Relaxed structures: Cs2LiLaCl6

Shear strain was applied to Cs2LiLaCl6 between [001] and [110]. The strain is the decrease of the right angle between them, in hundredths of a radian. Only the atoms relaxed in the strained cells.

Cs2LiLaCl6 (Fm-3m), relaxed in PBEsol (our DFT code):
{"group": "Fm-3m", "cell": {"a": 10.589}, "sites": [["Cl", "24e", 0, 0, 0.2589], ["Cs", "8c", 0.25, 0.25, 0.25], ["La", "4a", 0, 0, 0], ["Li", "4b", 0, 0, 0.5]]}

Cs2LiLaCl6 (Fm-3m), relaxed in vdW-DF-cx (SIESTA):
{"group": "Fm-3m", "cell": {"a": 10.643}, "sites": [["Cl", "24e", 0, 0, 0.2591], ["Cs", "8c", 0.25, 0.25, 0.25], ["La", "4a", 0, 0, 0], ["Li", "4b", 0, 0, 0.5]]}

Cs2LiLaCl6 (Fm-3m), +0.75% shear strain between [001] and [110], relaxed in PBEsol (our DFT code):
{"group": "C2/m", "cell": {"a": 12.923, "b": 7.488, "c": 7.488, "beta": 124.98}, "sites": [["Cl", "4i", 0.2411, 0.5, 0.7412], ["Cl", "8j", 0.0001, 0.2589, 0.7412], ["Cs", "4i", 0.25, 0, 0.7492], ["La", "2a", 0, 0, 0], ["Li", "2d", 0, 0.5, 0.5]]}

Cs2LiLaCl6 (Fm-3m), +0.75% shear strain between [001] and [110], relaxed in vdW-DF-cx (SIESTA):
{"group": "C2/m", "cell": {"a": 12.988, "b": 7.525, "c": 7.525, "beta": 124.98}, "sites": [["Cl", "4i", 0.2409, 0.5, 0.741], ["Cl", "8j", 0, 0.2591, 0.7409], ["Cs", "4i", 0.2499, 0.5, 0.2508], ["La", "2a", 0, 0, 0], ["Li", "2d", 0, 0.5, 0.5]]}

Cs2LiLaCl6 (Fm-3m), +1.5% shear strain between [001] and [110], relaxed in PBEsol (our DFT code):
{"group": "C2/m", "cell": {"a": 12.877, "b": 7.488, "c": 7.488, "beta": 124.69}, "sites": [["Cl", "4i", 0.2411, 0.5, 0.7413], ["Cl", "8j", 0.0001, 0.2589, 0.7412], ["Cs", "4i", 0.2499, 0, 0.7477], ["La", "2a", 0, 0, 0], ["Li", "2d", 0, 0.5, 0.5]]}

Cs2LiLaCl6 (Fm-3m), +1.5% shear strain between [001] and [110], relaxed in r2SCAN (our DFT code):
{"group": "C2/m", "cell": {"a": 13.045, "b": 7.585, "c": 7.586, "beta": 124.69}, "sites": [["Cl", "4i", 0.2416, 0.5, 0.7418], ["Cl", "8j", 0.0001, 0.2584, 0.7416], ["Cs", "4i", 0.2499, 0, 0.748], ["La", "2a", 0, 0, 0], ["Li", "2d", 0, 0.5, 0.5]]}

Cs2LiLaCl6 (Fm-3m), +1.5% shear strain between [001] and [110], relaxed in vdW-DF-cx (SIESTA):
{"group": "C2/m", "cell": {"a": 12.942, "b": 7.525, "c": 7.525, "beta": 124.69}, "sites": [["Cl", "4i", 0.2409, 0.5, 0.7412], ["Cl", "8j", 0, 0.2591, 0.7409], ["Cs", "4i", 0.25, 0, 0.7482], ["La", "2a", 0, 0, 0], ["Li", "2d", 0, 0.5, 0.5]]}

Cs2LiLaCl6 (Fm-3m), +2.25% shear strain between [001] and [110], relaxed in PBEsol (our DFT code):
{"group": "C2/m", "cell": {"a": 12.832, "b": 7.488, "c": 7.488, "beta": 124.4}, "sites": [["Cl", "4i", 0.2411, 0.5, 0.7414], ["Cl", "8j", 0.0001, 0.2588, 0.7412], ["Cs", "4i", 0.2498, 0, 0.7465], ["La", "2a", 0, 0, 0], ["Li", "2d", 0, 0.5, 0.5]]}

Cs2LiLaCl6 (Fm-3m), +2.25% shear strain between [001] and [110], relaxed in r2SCAN (our DFT code):
{"group": "C2/m", "cell": {"a": 12.999, "b": 7.585, "c": 7.586, "beta": 124.4}, "sites": [["Cl", "4i", 0.2416, 0.5, 0.7419], ["Cl", "8j", 0.0001, 0.2584, 0.7416], ["Cs", "4i", 0.2499, 0, 0.747], ["La", "2a", 0, 0, 0], ["Li", "2d", 0, 0.5, 0.5]]}

Cs2LiLaCl6 (Fm-3m), +2.25% shear strain between [001] and [110], relaxed in vdW-DF-cx (SIESTA):
{"group": "C2/m", "cell": {"a": 12.896, "b": 7.525, "c": 7.526, "beta": 124.4}, "sites": [["Cl", "4i", 0.2409, 0.5, 0.7414], ["Cl", "8j", 0, 0.2591, 0.2592], ["Cs", "4i", 0.2497, 0, 0.7468], ["La", "2a", 0, 0, 0], ["Li", "2d", 0, 0.5, 0.5]]}
